Relaxed structures: Ta2TiVC4

Biaxial strain was applied to Ta2TiVC4 in the (010) plane. Positive strain is tensile. Indices refer to the conventional cell of the ordered crystal (P2/m). On the hexagonal axes of the simpler crystal in which Ti and V aren't told apart, (010) is of the type {11-20}. The atoms and the rest of the lattice relaxed, so that the only stress is the imposed one.

Ta2TiVC4 (P2/m), -2% biaxial strain in the (010) plane, relaxed in PBEsol (GPAW):
{"group": "P2/m", "cell": {"a": 5.184, "b": 3.113, "c": 5.226, "beta": 109.6}, "sites": [["C", "2m", 0.2393, 0, 0.7447], ["C", "2n", 0.2412, 0.5, 0.2504], ["Ta", "1e", 0.5, 0.5, 0], ["Ta", "1g", 0.5, 0, 0.5], ["Ti", "1a", 0, 0, 0], ["V", "1f", 0, 0.5, 0.5]]}

Ta2TiVC4 (P2/m), -1% biaxial strain in the (010) plane, relaxed in PBEsol (GPAW):
{"group": "P2/m", "cell": {"a": 5.237, "b": 3.093, "c": 5.279, "beta": 109.6}, "sites": [["C", "2m", 0.2397, 0, 0.7446], ["C", "2n", 0.2418, 0.5, 0.25], ["Ta", "1e", 0.5, 0.5, 0], ["Ta", "1g", 0.5, 0, 0.5], ["Ti", "1a", 0, 0, 0], ["V", "1f", 0, 0.5, 0.5]]}

Ta2TiVC4 (P2/m), +1% biaxial strain in the (010) plane, relaxed in PBEsol (GPAW):
{"group": "P2/m", "cell": {"a": 5.343, "b": 3.059, "c": 5.386, "beta": 109.6}, "sites": [["C", "2m", 0.2407, 0, 0.7441], ["C", "2n", 0.2431, 0.5, 0.2493], ["Ta", "1e", 0.5, 0.5, 0], ["Ta", "1g", 0.5, 0, 0.5], ["Ti", "1a", 0, 0, 0], ["V", "1f", 0, 0.5, 0.5]]}

Ta2TiVC4 (P2/m), +2% biaxial strain in the (010) plane, relaxed in PBEsol (GPAW):
{"group": "P2/m", "cell": {"a": 5.396, "b": 3.044, "c": 5.439, "beta": 109.6}, "sites": [["C", "2m", 0.2412, 0, 0.7438], ["C", "2n", 0.2438, 0.5, 0.249], ["Ta", "1e", 0.5, 0.5, 0], ["Ta", "1g", 0.5, 0, 0.5], ["Ti", "1a", 0, 0, 0], ["V", "1f", 0, 0.5, 0.5]]}

Ta2TiVC4 (P2/m), +2% biaxial strain in the (010) plane, other dimensions held, relaxed in PBEsol (GPAW):
{"group": "P2/m", "cell": {"a": 5.396, "b": 3.075, "c": 5.439, "beta": 109.6}, "sites": [["C", "2m", 0.2417, 0, 0.7444], ["C", "2n", 0.2441, 0.5, 0.2494], ["Ta", "1e", 0.5, 0.5, 0], ["Ta", "1g", 0.5, 0, 0.5], ["Ti", "1a", 0, 0, 0], ["V", "1f", 0, 0.5, 0.5]]}
